Relaxed structures: HfSTe

Sheets with different numbers of (0001) layers were taken from layered HfSTe, stacked as in the bulk. Indices refer to the conventional cell of the ordered crystal (P3m1). Each sheet stands free in vacuum, and its atoms and in-plane lattice relaxed.

HfSTe (P3m1), relaxed in LDA (VASP):
{"group": "P3m1", "cell": {"a": 3.685, "c": 6.203}, "sites": [["Hf", "1c", "2/3", "1/3", 0.0316], ["S", "1a", 0, 0, 0.2438], ["Te", "1b", "1/3", "2/3", 0.7246]]}

A sheet of HfSTe (P3m1), 2 layers, relaxed in PBE+D3(BJ) (GPAW):
6
Lattice="3.7481 0 0 -1.874 3.2459 0 0 0 22.4823" pbc="T T F"
S 0 2.164 6.495
Hf 1.874 1.082 7.817
Te 0 0 9.726
S 0 2.164 12.758
Hf 1.874 1.082 14.081
Te 0 0 15.993

A sheet of HfSTe (P3m1), 3 layers, relaxed in PBE+D3(BJ) (GPAW):
9
Lattice="3.7448 0 0 -1.8724 3.2431 0 0 0 28.7241" pbc="T T F"
S 0 2.162 6.5
Hf 1.872 1.081 7.823
Te 0 0 9.734
S 0 2.162 12.745
Hf 1.872 1.081 14.072
Te 0 0 15.978
S 0 2.162 18.992
Hf 1.872 1.081 20.317
Te 0 0 22.23

A sheet of HfSTe (P3m1), 3 layers, relaxed in LDA (VASP):
9
Lattice="3.6892 0 0 -1.8446 3.1949 0 0 0 28.7241" pbc="T T F"
S 0 2.13 6.563
Hf 1.845 1.065 7.861
Te 0 0 9.767
S 0 2.13 12.756
Hf 1.845 1.065 14.069
Te 0 0 15.971
S 0 2.13 18.961
Hf 1.845 1.065 20.271
Te 0 0 22.175
